Relaxed structures: Rh2GaB2

In Rh2GaB2, every Ga atom was replaced by Al or Zn. Each began in the structure of Rh2GaB2, and the atoms and the lattice relaxed within its symmetry.

Rh2GaB2 (I4/mmm), relaxed in PBEsol (our DFT code):
{"group": "I4/mmm", "cell": {"a": 2.999, "c": 12.15}, "sites": [["B", "4d", 0, 0.5, 0.25], ["Ga", "2a", 0, 0, 0], ["Rh", "4e", 0, 0, 0.3763]]}

Rh2GaB2 (I4/mmm), relaxed in LDA (VASP):
{"group": "I4/mmm", "cell": {"a": 2.987, "c": 12.046}, "sites": [["B", "4d", 0, 0.5, 0.25], ["Ga", "2a", 0, 0, 0], ["Rh", "4e", 0, 0, 0.3768]]}

Rh2GaB2 (I4/mmm), relaxed in r2SCAN-L (VASP):
{"group": "I4/mmm", "cell": {"a": 3.022, "c": 12.292}, "sites": [["B", "4d", 0, 0.5, 0.25], ["Ga", "2a", 0, 0, 0], ["Rh", "4e", 0, 0, 0.3758]]}

Rh2GaB2 (I4/mmm), relaxed in r2SCAN+D3(BJ)-ATM (our DFT code):
{"group": "I4/mmm", "cell": {"a": 3.002, "c": 12.198}, "sites": [["B", "4d", 0, 0.5, 0.25], ["Ga", "2a", 0, 0, 0], ["Rh", "4e", 0, 0, 0.376]]}

Rh2GaB2 (I4/mmm), relaxed in HSE06 (our DFT code):
{"group": "I4/mmm", "cell": {"a": 2.996, "c": 12.209}, "sites": [["B", "4d", 0, 0.5, 0.25], ["Ga", "2a", 0, 0, 0], ["Rh", "4e", 0, 0, 0.3752]]}

Rh2GaB2 (I4/mmm), relaxed in HISS+SOC (our DFT code):
{"group": "I4/mmm", "cell": {"a": 2.979, "c": 12.197}, "sites": [["B", "4d", 0, 0.5, 0.25], ["Ga", "2a", 0, 0, 0], ["Rh", "4e", 0, 0, 0.3753]]}

Rh2GaB2 (I4/mmm), relaxed in vdW-DF-C09 (SIESTA):
{"group": "I4/mmm", "cell": {"a": 3.021, "c": 12.188}, "sites": [["B", "4d", 0, 0.5, 0.25], ["Ga", "2a", 0, 0, 0], ["Rh", "4e", 0, 0, 0.3762]]}

Rh2AlB2 (I4/mmm), relaxed in PBEsol (our DFT code):
{"group": "I4/mmm", "cell": {"a": 2.978, "c": 12.237}, "sites": [["Al", "2a", 0, 0, 0], ["B", "4d", 0, 0.5, 0.25], ["Rh", "4e", 0, 0, 0.3768]]}

Rh2AlB2 (I4/mmm), relaxed in LDA (VASP):
{"group": "I4/mmm", "cell": {"a": 2.968, "c": 12.15}, "sites": [["Al", "2a", 0, 0, 0], ["B", "4d", 0, 0.5, 0.25], ["Rh", "4e", 0, 0, 0.3772]]}

Rh2AlB2 (I4/mmm), relaxed in r2SCAN+D3(BJ)-ATM (our DFT code):
{"group": "I4/mmm", "cell": {"a": 2.979, "c": 12.284}, "sites": [["Al", "2a", 0, 0, 0], ["B", "4d", 0, 0.5, 0.25], ["Rh", "4e", 0, 0, 0.3767]]}

Rh2ZnB2 (I4/mmm), relaxed in PBEsol (our DFT code):
{"group": "I4/mmm", "cell": {"a": 2.915, "c": 12.594}, "sites": [["B", "4d", 0, 0.5, 0.25], ["Rh", "4e", 0, 0, 0.3733], ["Zn", "2a", 0, 0, 0]]}

Rh2ZnB2 (I4/mmm), relaxed in LDA (VASP):
{"group": "I4/mmm", "cell": {"a": 2.902, "c": 12.48}, "sites": [["B", "4d", 0, 0.5, 0.25], ["Rh", "4e", 0, 0, 0.374], ["Zn", "2a", 0, 0, 0]]}

Rh2ZnB2 (I4/mmm), relaxed in r2SCAN-L (VASP):
{"group": "I4/mmm", "cell": {"a": 2.945, "c": 12.734}, "sites": [["B", "4d", 0, 0.5, 0.25], ["Rh", "4e", 0, 0, 0.3726], ["Zn", "2a", 0, 0, 0]]}

Rh2ZnB2 (I4/mmm), relaxed in HSE06 (our DFT code):
{"group": "I4/mmm", "cell": {"a": 2.918, "c": 12.691}, "sites": [["B", "4d", 0, 0.5, 0.25], ["Rh", "4e", 0, 0, 0.3714], ["Zn", "2a", 0, 0, 0]]}

Rh2ZnB2 (I4/mmm), relaxed in HISS+SOC (our DFT code):
{"group": "I4/mmm", "cell": {"a": 2.904, "c": 12.67}, "sites": [["B", "4d", 0, 0.5, 0.25], ["Rh", "4e", 0, 0, 0.3714], ["Zn", "2a", 0, 0, 0]]}

Rh2ZnB2 (I4/mmm), relaxed in vdW-DF-C09 (SIESTA):
{"group": "I4/mmm", "cell": {"a": 2.928, "c": 12.63}, "sites": [["B", "4d", 0, 0.5, 0.25], ["Rh", "4e", 0, 0, 0.3735], ["Zn", "2a", 0, 0, 0]]}
